Monoclinic GaAlBiSb from first principles

This crystal was built from GaAlBi2 (I-42d) by replacing 50% of the Bi by Sb in an ordered pattern.

How was it computed?
Our DFT code relaxed the cell in r2SCAN, with our DFT code's soft PAW datasets, plane waves to 500 eV, Gaussian smearing of 0.02 eV. That geometry also served for the hybrid HSE06 (VASP). A copy was also relaxed with PBEsol (our DFT code).

Computing times, on virtual CPUs of a shared Intel Xeon server
Method | k-points | One run
r2SCAN (our DFT code) | 6×6×6 | 2.4 min on 2 CPUs
PBEsol (our DFT code) | 6×6×6 | 3.1 min on 1 CPU
r2SCAN+rVV10 (our DFT code) | 6×6×6 | 1.8 min on 1 CPU
mTASK (VASP) | 6×6×6 | not given
TPSSh (VASP) | 3×3×3 | not given
HSE06 (VASP) | 3×3×3 | not given
One run is the wall time to compute the 8-atom cell from scratch, at fixed geometry with those k-points, plus any analysis of its bands, orbitals and charges, which differs between methods.

Spin-orbit coupling is left out of the properties listed below, though the crystal holds Bi and Sb.

What does the calculation predict?
Property | Method and value
Band gap (eV) | r2SCAN gives 0.22, HSE06 gives 0.43, PBEsol gives 0.00
Formation energy (eV/atom) | r2SCAN gives −0.126, PBEsol gives −0.014
Volume per atom (Å³) | r2SCAN gives 30.60, PBEsol gives 30.33
Bulk modulus (GPa) | PBEsol gives 47

The r2SCAN gap is so narrow that the bands may be crossed or inverted. mTASK in the program VASP disagrees on the band gap, giving 0.78 eV.

What is known of its stability?
At 0 K, r2SCAN finds no imaginary vibration at the zone centre. Its r2SCAN energy of mixing from GaAlBi2 and GaAlSb2 in the I-42d structure is +4 meV/atom.

Where are the atoms?
The crystal is monoclinic (Cc). Its primitive cell in JSON:
{"lattice_angstrom": [[-3.1294, 3.1294, 6.2537], [3.1274, -3.1274, 6.2517], [3.1294, 3.1274, -6.2527]], "species": ["Al", "Al", "Ga", "Ga", "Sb", "Sb", "Bi", "Bi"], "fractional": [[0.25, 0.7402, 0.4902], [0.5098, 0.4999, 0.0098], [0.7501, 0.2599, 0.5099], [0.9902, 0.0, 0.9901], [0.6266, 0.625, 0.5016], [0.875, 0.3734, 0.9984], [0.375, 0.8767, 0.0017], [0.1233, 0.125, 0.4983]]}